Relaxed structures: MgAl2C2

In MgAl2C2, every Al atom was replaced by B, Sc, Lu or Tl. Each began in the structure of MgAl2C2, and the atoms and the lattice relaxed within its symmetry.

MgAl2C2 (P-3m1), relaxed in PBE (VASP):
{"group": "P-3m1", "cell": {"a": 3.39, "c": 5.82}, "sites": [["Al", "2d", "1/3", "2/3", 0.3499], ["C", "2d", "1/3", "2/3", 0.7301], ["Mg", "1a", 0, 0, 0]]}

MgAl2C2 (P-3m1), relaxed in revPBE+D3(BJ) (GPAW):
{"group": "P-3m1", "cell": {"a": 3.356, "c": 5.695}, "sites": [["Al", "2d", "1/3", "2/3", 0.3493], ["C", "2d", "1/3", "2/3", 0.734], ["Mg", "1a", 0, 0, 0]]}

MgAl2C2 (P-3m1), relaxed in rSCAN (VASP):
{"group": "P-3m1", "cell": {"a": 3.365, "c": 5.759}, "sites": [["Al", "2d", "1/3", "2/3", 0.3505], ["C", "2d", "1/3", "2/3", 0.7298], ["Mg", "1a", 0, 0, 0]]}

MgAl2C2 (P-3m1), relaxed in revPBE (SIESTA):
{"group": "P-3m1", "cell": {"a": 3.409, "c": 5.875}, "sites": [["Al", "2d", "1/3", "2/3", 0.3513], ["C", "2d", "1/3", "2/3", 0.729], ["Mg", "1a", 0, 0, 0]]}

MgB2C2 (P-3m1), relaxed in PBE (VASP):
{"group": "P-3m1", "cell": {"a": 2.827, "c": 5.393}, "sites": [["B", "2d", "1/3", "2/3", 0.3601], ["C", "2d", "1/3", "2/3", 0.704], ["Mg", "1a", 0, 0, 0]]}

MgB2C2 (P-3m1), relaxed in rSCAN (VASP):
{"group": "P-3m1", "cell": {"a": 2.812, "c": 5.342}, "sites": [["B", "2d", "1/3", "2/3", 0.3597], ["C", "2d", "1/3", "2/3", 0.7059], ["Mg", "1a", 0, 0, 0]]}

MgB2C2 (P-3m1), relaxed in revPBE (SIESTA):
{"group": "P-3m1", "cell": {"a": 2.846, "c": 5.441}, "sites": [["B", "2d", "1/3", "2/3", 0.361], ["C", "2d", "1/3", "2/3", 0.703], ["Mg", "1a", 0, 0, 0]]}

MgSc2C2 (P-3m1), unstable to distortion according to a learned potential, relaxed in PBE (VASP):
{"group": "P-3m1", "cell": {"a": 3.971, "c": 4.949}, "sites": [["C", "2d", "1/3", "2/3", 0.7683], ["Mg", "1a", 0, 0, 0], ["Sc", "2d", "1/3", "2/3", 0.2902]]}

MgSc2C2 (P-3m1), unstable to distortion according to a learned potential, relaxed in rSCAN (VASP):
{"group": "P-3m1", "cell": {"a": 3.945, "c": 4.951}, "sites": [["C", "2d", "1/3", "2/3", 0.7684], ["Mg", "1a", 0, 0, 0], ["Sc", "2d", "1/3", "2/3", 0.2907]]}

MgSc2C2 (P-3m1), unstable to distortion according to a learned potential, relaxed in revPBE (SIESTA):
{"group": "P-3m1", "cell": {"a": 3.993, "c": 4.991}, "sites": [["C", "2d", "1/3", "2/3", 0.767], ["Mg", "1a", 0, 0, 0], ["Sc", "2d", "1/3", "2/3", 0.2915]]}

MgLu2C2 (P-3m1), unstable to distortion according to a learned potential, relaxed in rSCAN (VASP):
{"group": "P-3m1", "cell": {"a": 4.113, "c": 5.135}, "sites": [["C", "2d", "1/3", "2/3", 0.7737], ["Lu", "2d", "1/3", "2/3", 0.2833], ["Mg", "1a", 0, 0, 0]]}

MgLu2C2 (P-3m1), unstable to distortion according to a learned potential, relaxed in revPBE (SIESTA):
{"group": "P-3m1", "cell": {"a": 4.172, "c": 5.197}, "sites": [["C", "2d", "1/3", "2/3", 0.7716], ["Lu", "2d", "1/3", "2/3", 0.2852], ["Mg", "1a", 0, 0, 0]]}

MgTl2C2 (P-3m1), unstable to distortion according to a learned potential, relaxed in PBE (VASP) (doubtful):
{"group": "P-3m1", "cell": {"a": 3.711, "c": 7.341}, "sites": [["C", "2d", "1/3", "2/3", 0.8234], ["Mg", "1a", 0, 0, 0], ["Tl", "2d", "1/3", "2/3", 0.3119]]}

MgTl2C2 (P-3m1), unstable to distortion according to a learned potential, relaxed in revPBE+D3(BJ) (GPAW):
{"group": "P-3m1", "cell": {"a": 3.664, "c": 7.024}, "sites": [["C", "2d", "1/3", "2/3", 0.8211], ["Mg", "1a", 0, 0, 0], ["Tl", "2d", "1/3", "2/3", 0.3207]]}

MgTl2C2 (P-3m1), unstable to distortion according to a learned potential, relaxed in rSCAN (VASP):
{"group": "P-3m1", "cell": {"a": 3.698, "c": 7.133}, "sites": [["C", "2d", "1/3", "2/3", 0.8153], ["Mg", "1a", 0, 0, 0], ["Tl", "2d", "1/3", "2/3", 0.3145]]}

MgTl2C2 (P-3m1), unstable to distortion according to a learned potential, relaxed in revPBE (SIESTA):
{"group": "P-3m1", "cell": {"a": 3.751, "c": 7.551}, "sites": [["C", "2d", "1/3", "2/3", 0.8271], ["Mg", "1a", 0, 0, 0], ["Tl", "2d", "1/3", "2/3", 0.3097]]}
